Relaxed structures: In3Al3Sb3PAs2

Hydrostatic pressure was applied to In3Al3Sb3PAs2. The atoms and the lattice relaxed at each pressure.

In3Al3Sb3PAs2 (Cm), at 0.5 GPa, relaxed in PBEsol (VASP):
{"group": "Cm", "cell": {"a": 15.939, "b": 4.247, "c": 10.181, "beta": 106.01}, "sites": [["Al", "2a", 0.0426, 0.5, 0.1161], ["Al", "2a", 0.3944, 0.5, 0.8037], ["Al", "2a", 0.4421, 0.5, 0.3761], ["As", "2a", 0.0595, 0, 0.2552], ["As", "2a", 0.3585, 0, 0.3172], ["In", "2a", 0.1091, 0.5, 0.7213], ["In", "2a", 0.2238, 0, 0.4239], ["In", "2a", 0.2895, 0, 0.0538], ["P", "2a", 0.4104, 0, 0.9315], ["Sb", "2a", 0.1751, 0.5, 0.0014], ["Sb", "2a", 0.2454, 0.5, 0.6054], ["Sb", "2a", 0.4994, 0.5, 0.6443]]}

In3Al3Sb3PAs2 (Cm), at 1 GPa, relaxed in PBEsol (VASP):
{"group": "Cm", "cell": {"a": 15.895, "b": 4.235, "c": 10.151, "beta": 106.04}, "sites": [["Al", "2a", 0.0426, 0.5, 0.1165], ["Al", "2a", 0.3945, 0.5, 0.804], ["Al", "2a", 0.442, 0.5, 0.3761], ["As", "2a", 0.0596, 0, 0.2555], ["As", "2a", 0.3586, 0, 0.317], ["In", "2a", 0.1091, 0.5, 0.7212], ["In", "2a", 0.2239, 0, 0.4237], ["In", "2a", 0.2895, 0, 0.0534], ["P", "2a", 0.4105, 0, 0.9315], ["Sb", "2a", 0.175, 0.5, 0.0016], ["Sb", "2a", 0.2455, 0.5, 0.6054], ["Sb", "2a", 0.4992, 0.5, 0.6442]]}

In3Al3Sb3PAs2 (Cm), at 1.5 GPa, relaxed in PBEsol (VASP):
{"group": "Cm", "cell": {"a": 15.854, "b": 4.223, "c": 10.123, "beta": 106.07}, "sites": [["Al", "2a", 0.0426, 0.5, 0.1168], ["Al", "2a", 0.3946, 0.5, 0.8042], ["Al", "2a", 0.442, 0.5, 0.376], ["As", "2a", 0.0596, 0, 0.2557], ["As", "2a", 0.3586, 0, 0.3169], ["In", "2a", 0.1092, 0.5, 0.721], ["In", "2a", 0.224, 0, 0.4235], ["In", "2a", 0.2894, 0, 0.053], ["P", "2a", 0.4106, 0, 0.9314], ["Sb", "2a", 0.1748, 0.5, 0.0017], ["Sb", "2a", 0.2456, 0.5, 0.6055], ["Sb", "2a", 0.4991, 0.5, 0.6442]]}

In3Al3Sb3PAs2 (Cm), at 2 GPa, relaxed in PBEsol (VASP):
{"group": "Cm", "cell": {"a": 15.815, "b": 4.211, "c": 10.096, "beta": 106.09}, "sites": [["Al", "2a", 0.0426, 0.5, 0.1171], ["Al", "2a", 0.3946, 0.5, 0.8044], ["Al", "2a", 0.4419, 0.5, 0.376], ["As", "2a", 0.0596, 0, 0.2559], ["As", "2a", 0.3586, 0, 0.3167], ["In", "2a", 0.1093, 0.5, 0.721], ["In", "2a", 0.224, 0, 0.4233], ["In", "2a", 0.2894, 0, 0.0527], ["P", "2a", 0.4107, 0, 0.9314], ["Sb", "2a", 0.1746, 0.5, 0.002], ["Sb", "2a", 0.2457, 0.5, 0.6055], ["Sb", "2a", 0.499, 0.5, 0.6442]]}
